Crystal record: HfTa2W3C6 (P4mm)

HfTa2W3C6 was derived from HfTa2Nb3C6 (P4mm; itself made from TaC by substitution) by replacing Nb by W.

We optimised the atoms and lattice with plane-wave r2SCAN in our DFT code, keeping the symmetry. We then ran the hybrid HSE06 (our DFT code) on the result. For comparison we relaxed it with PBEsol (our DFT code).

Computing times, on virtual CPUs of a shared AMD EPYC server
Method | k-points | One run
r2SCAN (our DFT code) | 10×10×3 | 81 s on 1 CPU
r2SCAN (GPAW) | 10×10×3 | not given
PBEsol (our DFT code) | 10×10×3 | 50 s on 1 CPU
SCAN+rVV10 (VASP) | 10×10×3 | not given
SCAN (VASP) | 10×10×3 | not given
HSE06 (our DFT code) | 10×10×3 | 89 s on 6 CPUs
HSE03+SOC (our DFT code) | 10×10×3 | 3.3 min on 16 CPUs
One run is the wall time to compute the 12-atom cell from scratch, at fixed geometry with those k-points, plus any analysis of its bands, orbitals and charges, which differs between methods.

A machine-learned potential finds that this structure, once disturbed, distorts and gains at least 9 meV per atom. The formation energy's elemental references include diamond-cubic C. HSE06 tends to make a metal's bands too wide and its moments too large, so a GGA is often nearer to measurement. The density of states is a broadened average over interpolated bands, and can be 20% or more from the value at the Fermi level itself.

Property | r2SCAN | HSE06 | PBEsol
Formation energy (eV/atom) | −0.317 | n/a | −0.306
Volume per atom (Å³) | 10.90 | n/a | 10.73
Bulk modulus (GPa) | n/a | n/a | 349
Density of states within 0.4 eV of E_F (states/eV per atom) | 0.38 | 0.32 | 0.39
Shear modulus (GPa) | n/a | n/a | 202

It has no band gap in r2SCAN. It has none in HSE06 or HSE03+SOC either.

At 0 K, PBEsol finds no imaginary vibration at the zone centre, though the machine-learned potential PET-MAD-S 1.6 finds it unstable, with imaginary vibration in a supercell of 48 atoms (down to 108i cm⁻¹).

The crystal is tetragonal (P4mm). Its primitive cell in extended XYZ format, in Å:
12
Lattice="3.1379 0 0 0 3.1379 0 0 0 13.2896" pbc="T T T"
C 0 0 2.195
C 1.569 1.569 4.452
C 0 0 6.648
C 1.569 1.569 8.87
C 0 0 11.1
C 1.569 1.569 13.24
W 0 0 13.286
W 0 0 4.417
W 1.569 1.569 11.074
Hf 1.569 1.569 2.208
Ta 1.569 1.569 6.638
Ta 0 0 8.9